Crystal record: NbZr2WN4 (P-6m2)

This crystal was derived from NbV2WN4 (P-6m2; itself made from NbN by substitution) by replacing V by Zr.

The geometry is from r2SCAN (VASP, 520 eV cutoff) under symmetry constraints. Values from PBEsol (GPAW) and the machine-learned potential MACE-MPA-0 follow a separate relaxation.

Computing times, on virtual CPUs of a shared Intel Xeon server
Method | k-points | One run
r2SCAN (VASP) | 14×14×3 | not given
r2SCAN (GPAW) | 14×14×3 | 4.7 min on 8 CPUs
PBEsol (GPAW) | 14×14×3 | 2.1 min on 4 CPUs
LAK (VASP) | 14×14×3 | not given
MACE-MPA-0 | n/a | under 1 s on 1 CPU
One run is the wall time to compute the 8-atom cell from scratch, at fixed geometry with those k-points, plus any analysis of its bands, orbitals and charges, which differs between methods.

The density of states is a broadened average over interpolated bands, and can be 20% or more from the value at the Fermi level itself.

data_NbZr2WN4
_symmetry_space_group_name_H-M 'P-6m2'
_symmetry_Int_Tables_number 187
_cell_length_a 2.988
_cell_length_b 2.988
_cell_length_c 11.747
_cell_angle_alpha 90
_cell_angle_beta 90
_cell_angle_gamma 120
loop_
_atom_site_label
_atom_site_fract_x
_atom_site_fract_y
_atom_site_fract_z
N1 0.3333 0.6667 0.1184
N2 0.3333 0.6667 0.3888
Zr1 0.6667 0.3333 0.2481
Nb1 0.6667 0.3333 0
W1 0.6667 0.3333 0.5

Property | r2SCAN | PBEsol | MACE-MPA-0
Formation energy (eV/atom) | −1.256 | −1.268 | −0.998
Volume per atom (Å³) | 11.35 | 11.06 | 11.40
Bulk modulus (GPa) | n/a | n/a | 280
Density of states at E_F (states/eV per atom) | 0.32 | 0.31 | n/a

It has no band gap in r2SCAN.

At 0 K, MACE-MPA-0 finds no imaginary vibration in a supercell of 32 atoms.